Relaxed structures: SrO

Superlattices of SrO and CaO were built with (001) interfaces. Each has n planes of Sr and then n of Ca, and n was varied. Each stands free: its atoms and lattice relaxed, so the two kinds of layer share one in-plane lattice. The two pure crystals are given unstrained, in the same structure.

SrCaO2 (P4/mmm), 1 + 1 superlattice, relaxed in r2SCAN (VASP):
{"group": "P4/mmm", "cell": {"a": 3.542, "c": 5.005}, "sites": [["Ca", "1a", 0, 0, 0], ["O", "1b", 0, 0, 0.5], ["O", "1c", 0.5, 0.5, 0], ["Sr", "1d", 0.5, 0.5, 0.5]]}

SrCaO2 (P4/mmm), 1 + 1 superlattice, relaxed in PBEsol (Quantum ESPRESSO):
{"group": "P4/mmm", "cell": {"a": 3.512, "c": 4.961}, "sites": [["Ca", "1a", 0, 0, 0], ["O", "1b", 0, 0, 0.5], ["O", "1c", 0.5, 0.5, 0], ["Sr", "1d", 0.5, 0.5, 0.5]]}

SrCaO2 (P4/mmm), 1 + 1 superlattice, relaxed in revTPSS (VASP):
{"group": "P4/mmm", "cell": {"a": 3.548, "c": 5.013}, "sites": [["Ca", "1a", 0, 0, 0], ["O", "1b", 0, 0, 0.5], ["O", "1c", 0.5, 0.5, 0], ["Sr", "1d", 0.5, 0.5, 0.5]]}

SrCaO2 (P4/nmm), 2 + 2 superlattice, relaxed in PBEsol (Quantum ESPRESSO):
{"group": "P4/nmm", "origin": 2, "cell": {"a": 3.516, "c": 9.882}, "sites": [["Ca", "2c", 0.25, 0.25, 0.1183], ["O", "2c", 0.25, 0.25, 0.3637], ["O", "2c", 0.25, 0.25, 0.884], ["Sr", "2c", 0.25, 0.25, 0.6319]]}

SrCaO2 (P4/nmm), 2 + 2 superlattice, relaxed in revTPSS (VASP):
{"group": "P4/nmm", "origin": 2, "cell": {"a": 3.552, "c": 9.999}, "sites": [["Ca", "2c", 0.25, 0.25, 0.1188], ["O", "2c", 0.25, 0.25, 0.3638], ["O", "2c", 0.25, 0.25, 0.8837], ["Sr", "2c", 0.25, 0.25, 0.6318]]}

SrCaO2 (P4/mmm), 3 + 3 superlattice, relaxed in r2SCAN (VASP):
{"group": "P4/mmm", "cell": {"a": 3.546, "c": 14.963}, "sites": [["Ca", "1c", 0.5, 0.5, 0], ["Ca", "2g", 0, 0, 0.1577], ["O", "1a", 0, 0, 0], ["O", "1d", 0.5, 0.5, 0.5], ["O", "2g", 0, 0, 0.322], ["O", "2h", 0.5, 0.5, 0.1565], ["Sr", "1b", 0, 0, 0.5], ["Sr", "2h", 0.5, 0.5, 0.3243]]}

SrCaO2 (P4/mmm), 3 + 3 superlattice, relaxed in PBEsol (Quantum ESPRESSO):
{"group": "P4/mmm", "cell": {"a": 3.516, "c": 14.828}, "sites": [["Ca", "1c", 0.5, 0.5, 0], ["Ca", "2g", 0, 0, 0.1576], ["O", "1a", 0, 0, 0], ["O", "1d", 0.5, 0.5, 0.5], ["O", "2g", 0, 0, 0.3219], ["O", "2h", 0.5, 0.5, 0.1564], ["Sr", "1b", 0, 0, 0.5], ["Sr", "2h", 0.5, 0.5, 0.3242]]}

SrCaO2 (P4/mmm), 3 + 3 superlattice, relaxed in revTPSS (VASP):
{"group": "P4/mmm", "cell": {"a": 3.551, "c": 15.001}, "sites": [["Ca", "1c", 0.5, 0.5, 0], ["Ca", "2g", 0, 0, 0.1579], ["O", "1a", 0, 0, 0], ["O", "1d", 0.5, 0.5, 0.5], ["O", "2g", 0, 0, 0.322], ["O", "2h", 0.5, 0.5, 0.1567], ["Sr", "1b", 0, 0, 0.5], ["Sr", "2h", 0.5, 0.5, 0.3244]]}

SrCaO2 (P4/nmm), 4 + 4 superlattice, relaxed in r2SCAN (VASP):
{"group": "P4/nmm", "origin": 2, "cell": {"a": 3.546, "c": 19.947}, "sites": [["Ca", "2c", 0.25, 0.25, 0.1774], ["Ca", "2c", 0.25, 0.25, 0.941], ["O", "2c", 0.25, 0.25, 0.0594], ["O", "2c", 0.25, 0.25, 0.3005], ["O", "2c", 0.25, 0.25, 0.5652], ["O", "2c", 0.25, 0.25, 0.8236], ["Sr", "2c", 0.25, 0.25, 0.4341], ["Sr", "2c", 0.25, 0.25, 0.6976]]}

SrCaO2 (P4/nmm), 4 + 4 superlattice, relaxed in PBEsol (Quantum ESPRESSO):
{"group": "P4/nmm", "origin": 2, "cell": {"a": 3.516, "c": 19.767}, "sites": [["Ca", "2c", 0.25, 0.25, 0.1773], ["Ca", "2c", 0.25, 0.25, 0.941], ["O", "2c", 0.25, 0.25, 0.0594], ["O", "2c", 0.25, 0.25, 0.3004], ["O", "2c", 0.25, 0.25, 0.5651], ["O", "2c", 0.25, 0.25, 0.8237], ["Sr", "2c", 0.25, 0.25, 0.4341], ["Sr", "2c", 0.25, 0.25, 0.6977]]}

SrCaO2 (P4/nmm), 4 + 4 superlattice, relaxed in revTPSS (VASP):
{"group": "P4/nmm", "origin": 2, "cell": {"a": 3.551, "c": 19.999}, "sites": [["Ca", "2c", 0.25, 0.25, 0.1776], ["Ca", "2c", 0.25, 0.25, 0.9409], ["O", "2c", 0.25, 0.25, 0.0594], ["O", "2c", 0.25, 0.25, 0.3006], ["O", "2c", 0.25, 0.25, 0.5651], ["O", "2c", 0.25, 0.25, 0.8233], ["Sr", "2c", 0.25, 0.25, 0.4341], ["Sr", "2c", 0.25, 0.25, 0.6975]]}

CaO (Fm-3m), relaxed in revTPSS (VASP):
{"group": "Fm-3m", "cell": {"a": 4.817}, "sites": [["Ca", "4a", 0, 0, 0], ["O", "4b", 0, 0, 0.5]]}
